Relaxed structures: CoAl

In CoAl, one Al atom in 16 was replaced by Li or Fe. All runs used one cell of 32 atoms, in which the atoms and the lattice relaxed.

CoAl (Pm-3m), relaxed in PBEsol (GPAW):
{"group": "Pm-3m", "cell": {"a": 2.83}, "sites": [["Al", "1b", 0.5, 0.5, 0.5], ["Co", "1a", 0, 0, 0]]}

Li substituting for Al in CoAl (Pm-3m), 1 in 16, relaxed in PBEsol (GPAW):
{"group": "Fm-3m", "cell": {"a": 11.302}, "sites": [["Al", "4a", 0, 0, 0], ["Al", "8c", 0.25, 0.25, 0.25], ["Al", "24d", 0, 0.25, 0.25], ["Al", "24e", 0, 0, 0.2529], ["Co", "32f", 0.1246, 0.1246, 0.1246], ["Co", "32f", 0.1258, 0.1258, 0.3742], ["Li", "4b", 0, 0, 0.5]]}

Fe substituting for Al in CoAl (Pm-3m), 1 in 16, spin-polarized, relaxed in PBEsol (GPAW):
{"group": "Fm-3m", "cell": {"a": 11.315}, "sites": [["Al", "4a", 0, 0, 0], ["Al", "8c", 0.25, 0.25, 0.25], ["Al", "24d", 0, 0.25, 0.25], ["Al", "24e", 0, 0, 0.2506], ["Co", "32f", 0.1242, 0.1242, 0.3758], ["Co", "32f", 0.125, 0.125, 0.125], ["Fe", "4b", 0, 0, 0.5]]}
